Relaxed structures: NbWS2Te2

The amount of Bi in NbWS2Te2 was varied, by putting it in place of one Te atom (next to 3 Nb) in cells of 24 and 12 atoms. In each cell the atoms and the lattice relaxed.

Bi substituting for Te (next to 3 Nb) in NbWS2Te2 (P3m1), 12.5% Bi, relaxed in PBE+D3(BJ) (VASP):
{"group": "P3m1", "cell": {"a": 6.693, "c": 13.024}, "sites": [["Bi", "1a", 0, 0, 0.4178], ["Nb", "1b", "1/3", "2/3", 0.2305], ["Nb", "3d", 0.3191, 0.1596, 0.2293], ["S", "1a", 0, 0, 0.1089], ["S", "1b", "1/3", "2/3", 0.6286], ["S", "3d", 0.3338, 0.1669, 0.6298], ["S", "3d", 0.5036, 0.0072, 0.1172], ["Te", "1b", "1/3", "2/3", 0.8905], ["Te", "3d", 0.0043, 0.5021, 0.3852], ["Te", "3d", 0.3338, 0.1669, 0.8897], ["W", "1a", 0, 0, 0.7429], ["W", "3d", 0.0013, 0.5007, 0.7424]]}

Bi substituting for Te (next to 3 Nb) in NbWS2Te2 (P3m1), 25% Bi, relaxed in PBE+D3(BJ) (VASP):
12
Lattice="3.3397 0 0 -1.6698 2.8922 0 0 0 26.1852" pbc="T T T"
S 1.67 0.964 1.374
Nb 0 1.928 2.874
Bi 1.67 0.964 5.299
S 0 1.928 8.373
W 1.67 0.964 9.85
Te 0 1.928 11.773
S 1.67 0.964 14.682
Nb 0 1.928 16.18
Te 1.67 0.964 18.186
S 0 1.928 21.22
W 1.67 0.964 22.69
Te 0 1.928 24.612
